Relaxed structures: MoSe2

In MoSe2 at 1 GPa, every Se atom was replaced by S or Te. Each began in the structure of MoSe2, and the atoms and the lattice relaxed at 1 GPa within its symmetry.

MoSe2 (P63/mmc), at 1 GPa, relaxed in rev-vdW-DF2 (VASP):
{"group": "P6_3/mmc", "cell": {"a": 3.291, "c": 12.821}, "sites": [["Mo", "2c", "1/3", "2/3", 0.25], ["Se", "4f", "1/3", "2/3", 0.6191]]}

MoS2 (P63/mmc), at 1 GPa, relaxed in rev-vdW-DF2 (VASP):
{"group": "P6_3/mmc", "cell": {"a": 3.158, "c": 12.14}, "sites": [["Mo", "2c", "1/3", "2/3", 0.25], ["S", "4f", "1/3", "2/3", 0.6207]]}
